Relaxed structures: CuAlSn2O6

In CuAlSn2O6, every Al atom was replaced by Ga or In. Each began in the structure of CuAlSn2O6, and the atoms and the lattice relaxed within its symmetry.

CuAlSn2O6 (R3), relaxed in r2SCAN (our DFT code):
{"group": "R3", "cell": {"a": 5.259, "c": 13.622}, "sites": [["Al", "3a", 0, 0, 0.3541], ["Cu", "3a", 0, 0, 0.6075], ["O", "9b", 0.0081, 0.3648, 0.0909], ["O", "9b", 0.0682, 0.7002, 0.9237], ["Sn", "3a", 0, 0, 0.1448], ["Sn", "3a", 0, 0, 0.8499]]}

CuAlSn2O6 (R3), relaxed in BEEF-vdW (VASP):
{"group": "R3", "cell": {"a": 5.348, "c": 13.844}, "sites": [["Al", "3a", 0, 0, 0.6457], ["Cu", "3a", 0, 0, 0.3908], ["O", "9b", 0.0318, 0.7347, 0.743], ["O", "9b", 0.0327, 0.3428, 0.243], ["Sn", "3a", 0, 0, 0.1496], ["Sn", "3a", 0, 0, 0.8559]]}

CuAlSn2O6 (R3), relaxed in r2SCAN+rVV10 (our DFT code):
{"group": "R3", "cell": {"a": 5.249, "c": 13.559}, "sites": [["Al", "3a", 0, 0, 0.6459], ["Cu", "3a", 0, 0, 0.3922], ["O", "9b", 0.0319, 0.341, 0.2426], ["O", "9b", 0.0329, 0.7344, 0.7428], ["Sn", "3a", 0, 0, 0.1498], ["Sn", "3a", 0, 0, 0.8557]]}

CuGaSn2O6 (R3), relaxed in BEEF-vdW (VASP):
{"group": "R3", "cell": {"a": 5.412, "c": 14.16}, "sites": [["Cu", "3a", 0, 0, 0.6085], ["Ga", "3a", 0, 0, 0.3593], ["O", "9b", 0.0213, 0.3371, 0.424], ["O", "9b", 0.0589, 0.6935, 0.9206], ["Sn", "3a", 0, 0, 0.1486], ["Sn", "3a", 0, 0, 0.8498]]}

CuGaSn2O6 (R3), relaxed in r2SCAN+rVV10 (our DFT code):
{"group": "R3", "cell": {"a": 5.301, "c": 13.797}, "sites": [["Cu", "3a", 0, 0, 0.608], ["Ga", "3a", 0, 0, 0.3578], ["O", "9b", 0.023, 0.337, 0.4241], ["O", "9b", 0.0605, 0.6953, 0.9214], ["Sn", "3a", 0, 0, 0.1476], ["Sn", "3a", 0, 0, 0.8499]]}

CuInSn2O6 (R3), relaxed in r2SCAN (our DFT code):
{"group": "R3", "cell": {"a": 5.394, "c": 14.724}, "sites": [["Cu", "3a", 0, 0, 0.5991], ["In", "3a", 0, 0, 0.3606], ["O", "9b", 0.0071, 0.3154, 0.7621], ["O", "9b", 0.0512, 0.6936, 0.917], ["Sn", "3a", 0, 0, 0.1548], ["Sn", "3a", 0, 0, 0.848]]}

CuInSn2O6 (R3), relaxed in BEEF-vdW (VASP):
{"group": "R3", "cell": {"a": 5.494, "c": 15.016}, "sites": [["Cu", "3a", 0, 0, 0.5995], ["In", "3a", 0, 0, 0.3611], ["O", "9b", 0.0077, 0.316, 0.7621], ["O", "9b", 0.0503, 0.692, 0.9168], ["Sn", "3a", 0, 0, 0.1548], ["Sn", "3a", 0, 0, 0.8479]]}

CuInSn2O6 (R3), relaxed in r2SCAN+rVV10 (our DFT code):
{"group": "R3", "cell": {"a": 5.386, "c": 14.599}, "sites": [["Cu", "3a", 0, 0, 0.3993], ["In", "3a", 0, 0, 0.6389], ["O", "9b", 0.0246, 0.6405, 0.416], ["O", "9b", 0.027, 0.3522, 0.9055], ["Sn", "3a", 0, 0, 0.1515], ["Sn", "3a", 0, 0, 0.8457]]}

CuGaSn2O6 (R3), held on the lattice of CuAlSn2O6, relaxed in r2SCAN (our DFT code):
{"group": "R3", "cell": {"a": 5.259, "c": 13.623}, "sites": [["Cu", "3a", 0, 0, 0.6085], ["Ga", "3a", 0, 0, 0.3576], ["O", "9b", 0.0243, 0.3381, 0.4236], ["O", "9b", 0.0603, 0.6951, 0.922], ["Sn", "3a", 0, 0, 0.1468], ["Sn", "3a", 0, 0, 0.8504]]}

CuGaSn2O6 (R3), held on the lattice of CuAlSn2O6, relaxed in PBEsol (our DFT code):
{"group": "R3", "cell": {"a": 5.265, "c": 13.642}, "sites": [["Cu", "3a", 0, 0, 0.3913], ["Ga", "3a", 0, 0, 0.6417], ["O", "9b", 0.0074, 0.359, 0.9106], ["O", "9b", 0.0225, 0.7225, 0.7443], ["Sn", "3a", 0, 0, 0.1487], ["Sn", "3a", 0, 0, 0.8535]]}

CuGaSn2O6 (R3), held on the lattice of CuAlSn2O6, relaxed in BEEF-vdW (VASP):
{"group": "R3", "cell": {"a": 5.348, "c": 13.844}, "sites": [["Cu", "3a", 0, 0, 0.3897], ["Ga", "3a", 0, 0, 0.6414], ["O", "9b", 0.0059, 0.3575, 0.9104], ["O", "9b", 0.0262, 0.7254, 0.7451], ["Sn", "3a", 0, 0, 0.1491], ["Sn", "3a", 0, 0, 0.8534]]}

CuGaSn2O6 (R3), held on the lattice of CuAlSn2O6, relaxed in r2SCAN+rVV10 (our DFT code):
{"group": "R3", "cell": {"a": 5.248, "c": 13.56}, "sites": [["Cu", "3a", 0, 0, 0.6088], ["Ga", "3a", 0, 0, 0.3577], ["O", "9b", 0.0251, 0.3388, 0.4233], ["O", "9b", 0.0599, 0.6945, 0.9222], ["Sn", "3a", 0, 0, 0.1463], ["Sn", "3a", 0, 0, 0.8508]]}
